Relaxed structures from a DFT study of interstitial C in La2O3 (P-3m1)

They can include metastable forms and reference structures, such as a clean host or a free molecule. Learned potentials proposed many of the starting structures, and made any amorphous part.

A periodic cell (CLa24O36, charge +1, net moment 1 μB), relaxed in DD-RSH-CAM:
61
Lattice="7.8705 0 -6.1266 -3.9353 6.8161 -6.1266 3.9353 6.8161 6.1266" pbc="T T T"
O 4.204 9.01 -8.57
O 5.827 5.726 -8.279
O 1.933 5.779 -8.23
La 2.151 8.063 -7.766
La 3.828 4.566 -7.538
La 5.935 7.956 -7.384
O 0.446 7.394 -6.268
O 1.924 3.554 -6.093
O 7.822 6.887 -6.058
O 3.996 6.996 -6.147
O 5.794 10.114 -6.104
O 2.089 10.186 -6.064
O 5.985 3.46 -6.002
O 7.663 13.361 -6.04
C -0.511 6.744 -5.617
O -1.49 7.646 -5.107
La 7.868 2.342 -4.759
La 3.968 2.356 -4.594
La 0.228 9.295 -4.595
La 5.859 12.504 -4.563
La -2.155 5.343 -4.504
La 1.855 5.691 -4.514
La 5.904 5.662 -4.518
La 3.955 9.084 -4.516
La 7.841 9.006 -4.447
O 5.948 1.21 -4.028
O 7.86 4.535 -3.955
O 3.874 4.633 -3.962
O -0.06 4.388 -3.815
O 5.89 7.915 -3.814
O 2 7.974 -3.84
O 7.675 11.213 -3.762
O 3.923 11.341 -3.845
O 3.978 2.374 -2.245
O 9.819 5.629 -2.175
O -0.08 9.093 -2.234
O 5.903 5.636 -2.108
O 1.89 5.705 -2.145
O 1.994 12.556 -2.148
O 0.022 2.193 -1.988
O 7.862 9.049 -1.959
O 3.916 9.114 -2.037
La 2.046 1.189 -1.536
La -0.054 4.538 -1.478
La 7.912 4.495 -1.523
La 3.867 4.607 -1.514
La 1.92 7.975 -1.469
La 0.001 11.398 -1.491
La 3.944 11.356 -1.475
La 5.862 7.914 -1.425
La 9.818 7.855 -1.435
O 1.979 3.594 0.038
O 3.885 6.845 0.001
O 7.894 6.681 0.054
O 1.798 10.184 0.133
La 1.979 5.675 1.536
La 5.992 5.726 1.557
La 3.92 9.023 1.599
O 5.939 8.005 2.138
O 3.997 4.658 2.2
O 1.962 7.944 2.288

A periodic cell (CLa24O36, net moment 2 μB), relaxed in DD-RSH-CAM:
61
Lattice="7.8705 0 -6.1266 -3.9353 6.8161 -6.1266 3.9353 6.8161 6.1266" pbc="T T T"
O 3.944 6.831 -12.216
O 1.999 5.675 -8.269
O 5.888 5.699 -8.258
O 3.889 9.132 -8.311
La 1.952 7.912 -7.73
La 3.942 4.544 -7.614
La 5.826 7.965 -7.575
O 5.933 3.438 -6.085
O 1.969 3.46 -6.098
O 0.007 6.838 -6.073
O 7.879 6.82 -6.087
O 3.96 6.877 -6.129
O 5.895 10.251 -6.052
C 2.277 10.412 -5.919
La 3.92 2.319 -4.633
La 7.847 2.296 -4.601
La -1.99 5.704 -4.576
La 5.947 5.679 -4.593
La 1.944 5.76 -4.618
La 7.895 9.084 -4.569
La 5.909 12.473 -4.592
La -0.081 9.056 -4.452
La 4.034 9.093 -4.456
O 5.894 1.121 -3.988
O 3.916 4.613 -3.997
O 7.933 4.577 -3.966
O -0.015 4.583 -3.949
O 5.971 7.928 -3.876
O -2.029 7.952 -3.883
O 1.978 8.016 -3.891
O 7.881 11.35 -3.923
O 3.982 11.388 -3.807
O 3.879 2.276 -2.324
O -0.002 2.315 -2.153
O 5.912 5.644 -2.18
O 1.915 5.729 -2.197
O 9.919 5.724 -2.16
O -0.042 9.095 -2.063
O 3.979 9.076 -2.063
O 7.892 9.087 -2.108
O 1.996 12.558 -2.084
La 3.853 4.608 -1.606
La 7.969 4.61 -1.56
La 1.985 1.217 -1.494
La -0.015 4.583 -1.497
La 5.937 7.901 -1.455
La 1.962 7.974 -1.467
La 9.874 7.973 -1.495
La 0.048 11.385 -1.468
La 3.965 11.368 -1.44
O 5.15 3.006 -0.242
O 1.942 3.418 -0.015
O 3.877 6.773 -0.025
O 7.872 6.804 0.005
O 1.967 10.247 0.024
La 2.039 5.7 1.519
La 3.929 9.15 1.542
La 5.961 5.76 1.665
O 3.986 4.547 2.232
O 1.989 7.973 2.188
O 5.864 8.014 2.154

A periodic cell (CLa24O36, charge -1, net moment 1 μB), relaxed in DD-RSH-CAM:
61
Lattice="7.8705 0 -6.1266 -3.9353 6.8161 -6.1266 3.9353 6.8161 6.1266" pbc="T T T"
O 2.047 5.674 -8.373
O 5.938 5.67 -8.265
O 3.994 9.117 -8.254
La 3.984 4.531 -7.653
La 2.061 7.957 -7.695
La 5.968 7.95 -7.597
O 2.059 3.425 -6.159
O 5.894 3.415 -6.119
O 4.011 6.815 -6.096
O 1.991 10.21 -6.101
O 5.99 10.235 -6.12
C 0.302 6.675 -6.019
O -0.876 7.359 -5.98
La 4.008 2.275 -4.63
La 7.975 2.256 -4.591
La -1.873 5.655 -4.575
La 2.046 5.655 -4.573
La 5.954 5.657 -4.597
La 0.104 9.048 -4.56
La 3.982 9.045 -4.595
La 7.911 9.079 -4.616
La 5.983 12.488 -4.643
O 5.976 1.145 -3.995
O 3.991 11.333 -4.018
O 7.938 11.338 -3.975
O 4.034 4.505 -3.916
O 7.907 4.524 -3.937
O 5.959 7.932 -3.949
O 0.067 4.5 -3.837
O -1.953 7.98 -3.772
O 2.085 7.961 -3.809
O 3.962 2.232 -2.206
O -0.072 2.283 -2.223
O 9.887 5.652 -2.198
O 7.907 9.077 -2.191
O 2.03 12.501 -2.22
O 2.035 5.655 -2.131
O 5.957 5.662 -2.147
O 0.092 9.095 -2.101
O 4.03 9.054 -2.139
La 1.873 1.195 -1.694
La 4.028 11.317 -1.583
La 0.035 4.546 -1.479
La 3.982 4.51 -1.505
La 7.93 4.542 -1.506
La 2.046 7.913 -1.475
La 5.969 7.927 -1.496
La 9.854 7.919 -1.524
La 0.064 11.369 -1.522
O 11.73 6.81 -0.06
O 1.896 3.469 -0.01
O 3.973 6.75 -0.025
O 0.039 6.778 0.011
O 7.939 6.805 -0.042
O 2.077 10.228 0.044
La 2.007 5.646 1.503
La 5.944 5.648 1.489
La 3.922 9.134 1.477
O 5.909 7.96 2.041
O 1.993 7.923 2.127
O 3.986 4.532 2.171

A periodic cell (CLa24O36, charge -2), relaxed in DD-RSH-CAM:
61
Lattice="7.8705 0 -6.1266 -3.9353 6.8161 -6.1266 3.9353 6.8161 6.1266" pbc="T T T"
O 1.981 5.673 -8.298
O 3.96 9.074 -8.244
O 5.934 5.691 -8.116
La 3.914 4.514 -7.604
La 1.969 7.917 -7.625
La 5.969 7.981 -7.592
O 5.7 3.358 -6.174
O 0.135 6.812 -6.109
O 3.838 6.804 -6.072
O 5.983 10.297 -6.106
C -3.54 6.603 -5.737
La 5.871 5.638 -4.664
La 7.919 2.107 -4.607
La 3.95 2.245 -4.609
La 1.978 5.719 -4.583
La 0.023 9.129 -4.551
La 3.915 9.111 -4.623
La 7.825 9.104 -4.646
La 6.066 12.47 -4.6
La -1.909 5.68 -4.512
O 7.83 4.495 -4.061
O 5.86 7.91 -4.067
O 3.963 11.357 -3.991
O 5.886 1.129 -3.897
O 3.916 4.519 -3.948
O 1.963 7.986 -3.901
O 0.128 4.519 -3.845
O 7.939 11.226 -3.784
O -1.813 8.038 -3.748
O 5.889 5.64 -2.253
O 9.739 5.649 -2.324
O 2 12.505 -2.262
O -0.023 2.288 -2.188
O 3.938 2.261 -2.153
O 3.944 9.102 -2.234
O 7.691 9.071 -2.246
O 2.002 5.701 -2.106
O 0.074 9.195 -2.062
La 9.656 8.021 -1.662
La 7.851 4.54 -1.589
La 1.969 1.13 -1.514
La 0.036 4.519 -1.491
La 3.94 4.52 -1.522
La 5.844 7.905 -1.54
La 2.004 7.997 -1.469
La 3.939 11.36 -1.536
La -0.011 11.483 -1.516
O 11.102 7.073 -0.31
O 3.983 6.841 -0.069
O 7.711 6.85 -0.106
O 1.998 3.365 -0.019
O 5.918 3.432 -0.005
O 0.04 6.831 0
O 2.179 10.189 -0.011
O 5.859 10.222 -0.004
La 1.928 5.669 1.468
La 5.947 5.697 1.485
La 3.96 9.125 1.521
O 3.938 4.589 2.111
O 1.935 7.97 2.075
O 5.91 7.957 2.155

A periodic cell (CLa24O36, charge +1, net moment 1 μB), relaxed in HSE06:
61
Lattice="7.8705 0 -6.1266 -3.9353 6.8161 -6.1266 3.9353 6.8161 6.1266" pbc="T T T"
O 5.957 5.684 -8.301
O 3.872 9.081 -8.273
O 2.02 5.739 -8.119
La 1.882 7.996 -7.661
La 4.022 4.577 -7.556
La 5.872 7.931 -7.613
O 6.003 3.494 -6.073
O -0.167 6.75 -6.095
O 1.887 3.452 -6.006
O 4.261 6.776 -6.045
O 6.02 10.101 -5.999
C 2.298 9.807 -5.61
O 1.997 8.503 -5.088
La 1.915 5.675 -4.767
La 3.849 2.261 -4.608
La 7.786 2.327 -4.579
La 5.92 5.633 -4.566
La -1.969 5.687 -4.597
La -0.294 9.171 -4.594
La 4.322 9.083 -4.491
La 7.957 9.104 -4.45
La 5.96 12.512 -4.538
O 5.839 1.141 -3.991
O 0.021 4.546 -3.964
O 3.844 4.552 -4.034
O -2.102 7.945 -3.927
O 7.893 4.543 -3.844
O 6.134 7.848 -3.757
O 4.092 11.38 -3.818
O 7.878 11.36 -3.843
O 1.9 5.966 -2.445
O 3.822 2.266 -2.249
O 0.037 9.013 -2.231
O 0.037 2.3 -2.109
O 5.835 5.599 -2.099
O 3.937 8.999 -2.14
O 1.984 12.418 -2.142
O 9.827 5.649 -2.032
O 7.908 9.101 -1.954
La 3.741 4.65 -1.64
La 1.944 1.053 -1.515
La 7.869 4.548 -1.467
La 0.027 4.607 -1.524
La 0.005 11.305 -1.46
La 3.966 11.318 -1.469
La 5.939 7.848 -1.396
La 9.889 7.935 -1.421
La 1.949 7.983 -1.259
O 5.186 3.507 -0.142
O 7.78 6.705 0.034
O 0.138 6.778 0.027
O 3.757 6.772 -0.018
O 0.001 13.579 0.004
O 1.937 3.529 0.061
O 1.932 10.154 0.073
La 5.945 5.573 1.604
La 1.965 5.694 1.611
La 3.951 9.1 1.599
O 5.856 7.853 2.154
O 3.902 4.554 2.287
O 2.007 7.956 2.309

A periodic cell (CLa24O36, charge +1, net moment 1 μB), relaxed in DD-RSH-CAM:
61
Lattice="7.8705 0 -6.1266 -3.9353 6.8161 -6.1266 3.9353 6.8161 6.1266" pbc="T T T"
O 5.959 5.688 -8.303
O 3.871 9.081 -8.275
O 2.026 5.739 -8.117
La 1.882 7.994 -7.663
La 4.029 4.578 -7.561
La 5.872 7.934 -7.621
O 6.008 3.497 -6.077
O -0.168 6.734 -6.092
O 1.879 3.457 -5.996
O 4.277 6.776 -6.044
O 6.02 10.095 -5.991
C 2.286 9.821 -5.618
O 1.998 8.521 -5.11
La 1.907 5.653 -4.761
La 3.846 2.255 -4.598
La 7.786 2.329 -4.572
La 5.914 5.636 -4.563
La -1.966 5.691 -4.593
La -0.29 9.179 -4.592
La 4.318 9.086 -4.497
La 5.966 12.512 -4.53
La 7.957 9.104 -4.445
O 5.84 1.14 -3.992
O 0.016 4.539 -3.956
O 3.845 4.545 -4.03
O -2.1 7.948 -3.93
O 7.892 4.544 -3.845
O 6.132 7.852 -3.759
O 4.099 11.383 -3.816
O 7.882 11.36 -3.839
O 1.9 5.954 -2.444
O 3.825 2.259 -2.246
O 0.035 9.017 -2.233
O 0.037 2.295 -2.107
O 5.832 5.602 -2.103
O 3.938 9.001 -2.148
O 1.985 12.417 -2.145
O 9.825 5.649 -2.032
O 7.909 9.103 -1.956
La 3.742 4.647 -1.64
La 1.944 1.048 -1.516
La 0.026 4.604 -1.523
La 7.867 4.554 -1.475
La 0.006 11.306 -1.465
La 3.967 11.316 -1.475
La 5.938 7.851 -1.406
La 9.891 7.936 -1.425
La 1.949 7.98 -1.262
O 5.181 3.507 -0.141
O 7.766 6.706 0.034
O 0.152 6.776 0.025
O 3.747 6.779 -0.019
O 0.001 13.574 0.002
O 1.943 3.531 0.065
O 1.931 10.145 0.07
La 5.949 5.577 1.61
La 1.964 5.696 1.615
La 3.947 9.095 1.608
O 5.856 7.854 2.164
O 3.901 4.558 2.288
O 2.005 7.956 2.315

A periodic cell (CLa24O36, charge -1, atomic moments summing to 0.6 μB), relaxed in r2SCAN:
61
Lattice="7.8705 0 -6.1266 -3.9353 6.8161 -6.1266 3.9353 6.8161 6.1266" pbc="T T T"
O 2 5.669 -8.262
O 5.972 5.653 -8.252
O 4.029 9.097 -8.222
La 3.97 4.547 -7.599
La 5.98 7.912 -7.592
La 2.034 7.95 -7.587
O 1.965 3.413 -6.119
O 5.843 3.461 -6.136
O 0.071 6.811 -6.098
O 3.975 6.778 -6.115
O 2.053 10.235 -6.119
O 6.004 10.233 -6.089
O 7.001 0.54 -5.99
C -3.623 6.669 -6.026
La 7.856 9.136 -4.666
La 7.975 2.236 -4.568
La 4.042 2.256 -4.602
La 5.947 5.646 -4.63
La -1.885 5.654 -4.58
La 2.02 5.656 -4.605
La 0.045 9.042 -4.607
La 3.972 9.078 -4.626
La 5.992 12.471 -4.584
O 7.923 4.532 -3.955
O 5.928 7.923 -4.005
O 3.999 11.338 -3.978
O 0.098 4.503 -3.918
O 3.975 4.525 -3.938
O 2.021 7.93 -3.95
O 5.922 1.164 -3.774
O -1.853 7.958 -3.812
O 7.938 11.319 -3.844
O 0.027 2.229 -2.203
O 5.955 5.654 -2.189
O 9.903 5.689 -2.217
O 3.968 9.077 -2.187
O 7.789 9.105 -2.227
O 2.045 12.492 -2.245
O 3.995 2.301 -2.124
O 2.022 5.66 -2.14
O 0.091 9.055 -2.136
La 9.737 8.018 -1.693
La 2.059 1.141 -1.557
La 0.09 11.321 -1.572
La 0.048 4.505 -1.491
La 3.998 4.542 -1.493
La 7.94 4.556 -1.508
La 2.029 7.925 -1.483
La 5.915 7.923 -1.514
La 3.979 11.348 -1.515
O 7.808 6.818 -0.055
O 1.993 3.389 0.024
O 0.037 6.751 -0.023
O 4.003 6.806 -0.035
O 2.055 10.242 -0.031
La 2.008 5.65 1.478
La 5.981 5.672 1.475
La 4.01 9.088 1.486
O 1.971 7.963 2.03
O 3.989 4.515 2.105
O 5.978 7.961 2.129
